Zr2TaSe4STe (Cm)

Zr2TaSe4STe was derived from Zr2TaSe5Te (Cm; itself made from ZrSe2 by substitution) by replacing 20% of the Se by S in an ordered pattern.

The DFT code relaxed the cell in r2SCAN+D3(BJ), with the DFT code's soft PAW datasets, plane waves to 500 eV, Gaussian smearing of 0.1 eV. A copy was also relaxed with the hybrid HSE06+D3(BJ) and rVV10.

Computing times, on virtual CPUs of a shared AMD EPYC server
Method | k-points | One run
r2SCAN+D3(BJ) | 9×5×9 | 2.2 min on 2 CPUs
rVV10 | 9×5×9 | 2.5 min on 1 CPU
HSE06+D3(BJ) | 9×5×9 | 79 s on 16 CPUs
One run is the wall time to compute the 9-atom cell from scratch, at fixed geometry with those k-points, plus any analysis of its bands, orbitals and charges, which differs between methods.

The formation energy's elemental references include the S8 molecule. HSE06+D3(BJ): In tests on layered crystals, this functional made a layer's own lattice about 1% too small, and put the layers about 3% too close. HSE06+D3(BJ) tends to make a metal's bands too wide and its moments too large, so a GGA is often nearer to measurement. The density of states is a broadened average over interpolated bands, and can be 20% or more from the value at the Fermi level itself.

data_Zr2TaSe4STe
_symmetry_space_group_name_H-M 'Cm'
_symmetry_Int_Tables_number 8
_cell_length_a 19.168
_cell_length_b 3.674
_cell_length_c 6.372
_cell_angle_alpha 90
_cell_angle_beta 90.4
_cell_angle_gamma 90
loop_
_atom_site_label
_atom_site_fract_x
_atom_site_fract_y
_atom_site_fract_z
S1 0.5502 0 0.2151
Se1 0.448 0 0.7491
Se2 0.1055 0 0.7403
Se3 0.8967 0 0.2546
Se4 0.778 0 0.7547
Zr1 0.6623 0 0.993
Zr2 0.3368 0 0.0014
Te1 0.2216 0 0.2929
Ta1 0.0008 0 0.9989

Formation energy (eV/atom): r2SCAN+D3(BJ) gives −1.285, HSE06+D3(BJ) gives −1.257, rVV10 gives −1.072
Volume per atom (Å³): r2SCAN+D3(BJ) gives 24.93, HSE06+D3(BJ) gives 22.90, rVV10 gives 25.50
Bulk modulus (GPa): r2SCAN+D3(BJ) gives 33, rVV10 gives 34
Density of states within 0.4 eV of E_F (states/eV per atom): r2SCAN+D3(BJ) gives 0.37, HSE06+D3(BJ) gives 0.29, rVV10 gives 0.43

It has no band gap in r2SCAN+D3(BJ), and the states at the Fermi level are mainly Ta d and Zr d. It has none in HSE06+D3(BJ) either.

At 0 K, rVV10 finds no imaginary vibration at the zone centre.